Relaxed structures: Y5RuCu4

Films of Y5RuCu4 were cut with (110) or (101) faces. Each has the bulk's composition, and bare surfaces. Indices refer to the conventional cell of the ordered crystal (P4/mmm). On the cubic axes of the simpler crystal in which Cu and Ru aren't told apart, (110) is of the type {110} and (101) is of the type {510}. The in-plane lattice was held at the bulk's, and all atoms relaxed.

Y5RuCu4 (P4/mmm), relaxed in PBEsol:
{"group": "P4/mmm", "cell": {"a": 3.411, "c": 17.064}, "sites": [["Cu", "2h", 0.5, 0.5, 0.0994], ["Cu", "2h", 0.5, 0.5, 0.3008], ["Ru", "1d", 0.5, 0.5, 0.5], ["Y", "1a", 0, 0, 0], ["Y", "2g", 0, 0, 0.2008], ["Y", "2g", 0, 0, 0.4043]]}

The (110) surface of Y5RuCu4 (P4/mmm), 9.6 Å film, relaxed in r2SCAN:
40
Lattice="17.2547 0 0 0 4.8787 0 0 0 20.2368" pbc="T T F"
Y 0 2.439 6.342
Y 3.484 2.439 6.398
Y 7.016 2.439 6.45
Y 10.238 2.439 6.45
Y 13.771 2.439 6.398
Cu 1.72 0 6.742
Cu 5.232 0 6.743
Ru 8.627 0 6.735
Cu 12.023 0 6.743
Cu 15.535 0 6.742
Cu 1.695 2.439 8.593
Cu 15.56 2.439 8.593
Cu 5.171 2.439 8.666
Cu 12.084 2.439 8.666
Y 3.46 0 8.937
Y 6.979 0 8.949
Y 10.275 0 8.949
Y 13.795 0 8.937
Ru 8.627 2.439 8.872
Y 0 0 8.954
Y 0 2.439 11.283
Y 3.46 2.439 11.3
Y 6.979 2.439 11.288
Y 10.275 2.439 11.288
Y 13.795 2.439 11.3
Ru 8.627 0 11.365
Cu 1.695 0 11.644
Cu 5.171 0 11.57
Cu 12.084 0 11.57
Cu 15.56 0 11.644
Cu 1.72 2.439 13.494
Cu 5.232 2.439 13.494
Ru 8.627 2.439 13.502
Cu 12.023 2.439 13.494
Cu 15.535 2.439 13.494
Y 3.484 0 13.839
Y 7.016 0 13.787
Y 10.238 0 13.787
Y 13.771 0 13.839
Y 0 0 13.895

The (110) surface of Y5RuCu4 (P4/mmm), 9.6 Å film, relaxed in PBEsol:
40
Lattice="17.0643 0 0 0 4.8244 0 0 0 20.2368" pbc="T T F"
Y 0 2.412 6.381
Y 3.447 2.412 6.428
Y 13.617 2.412 6.428
Y 6.939 2.412 6.475
Y 10.125 2.412 6.475
Cu 1.702 0 6.783
Cu 5.17 0 6.776
Ru 8.532 0 6.785
Cu 11.894 0 6.776
Cu 15.363 0 6.783
Cu 1.681 2.412 8.612
Cu 15.384 2.412 8.612
Cu 5.114 2.412 8.678
Cu 11.951 2.412 8.678
Ru 8.532 2.412 8.872
Y 0 0 8.975
Y 3.426 0 8.952
Y 6.9 0 8.966
Y 10.165 0 8.966
Y 13.638 0 8.952
Y 0 2.412 11.262
Y 3.426 2.412 11.285
Y 6.9 2.412 11.271
Y 10.165 2.412 11.271
Y 13.638 2.412 11.285
Ru 8.532 0 11.365
Cu 1.681 0 11.625
Cu 5.114 0 11.559
Cu 11.951 0 11.559
Cu 15.384 0 11.625
Cu 1.702 2.412 13.454
Cu 5.17 2.412 13.461
Ru 8.532 2.412 13.452
Cu 11.894 2.412 13.461
Cu 15.363 2.412 13.454
Y 3.447 0 13.808
Y 6.939 0 13.762
Y 10.125 0 13.762
Y 13.617 0 13.808
Y 0 0 13.855

The (101) surface of Y5RuCu4 (P4/mmm), 10.0 Å film, relaxed in r2SCAN:
30
Lattice="17.5962 0 0 0 3.4497 0 0 0 22.3957" pbc="T T F"
Cu 1.702 1.725 6.646
Y 9.769 0 6.651
Cu 4.273 1.725 7.163
Y 13.387 0 7.279
Y 16.933 0 7.725
Ru 8.404 1.725 8.141
Cu 11.373 1.725 8.44
Y 2.626 0 8.617
Y 6.29 0 8.833
Cu 14.987 1.725 9.049
Cu 0.497 1.725 9.784
Y 9.449 0 10.156
Cu 4.255 1.725 10.257
Y 12.854 0 10.526
Y 16.244 0 11.198
Ru 7.446 1.725 11.198
Y 2.037 0 11.87
Cu 10.636 1.725 12.139
Y 5.442 0 12.24
Cu 14.394 1.725 12.611
Cu 17.5 1.725 13.347
Y 8.601 0 13.563
Y 12.265 0 13.779
Cu 3.518 1.725 13.956
Ru 6.487 1.725 14.255
Y 15.554 0 14.67
Y 1.504 0 15.117
Cu 10.619 1.725 15.233
Y 5.122 0 15.745
Cu 13.189 1.725 15.75

The (101) surface of Y5RuCu4 (P4/mmm), 10.0 Å film, relaxed in PBEsol:
30
Lattice="17.402 0 0 0 3.4114 0 0 0 22.3957" pbc="T T F"
Y 9.666 0 6.672
Cu 1.652 1.706 6.7
Cu 4.226 1.706 7.217
Y 13.234 0 7.324
Y 16.739 0 7.747
Ru 8.341 1.706 8.194
Cu 11.235 1.706 8.48
Y 2.589 0 8.648
Y 6.226 0 8.835
Cu 14.814 1.706 9.089
Cu 0.48 1.706 9.791
Y 9.356 0 10.179
Cu 4.224 1.706 10.243
Y 12.706 0 10.531
Y 16.064 0 11.198
Ru 7.363 1.706 11.198
Y 2.02 0 11.865
Y 5.371 0 12.217
Cu 10.503 1.706 12.153
Cu 14.247 1.706 12.604
Cu 17.314 1.706 13.306
Y 8.501 0 13.56
Y 12.138 0 13.748
Cu 3.491 1.706 13.916
Ru 6.385 1.706 14.202
Y 15.389 0 14.649
Y 1.493 0 15.072
Cu 10.501 1.706 15.178
Y 5.061 0 15.723
Cu 13.075 1.706 15.696
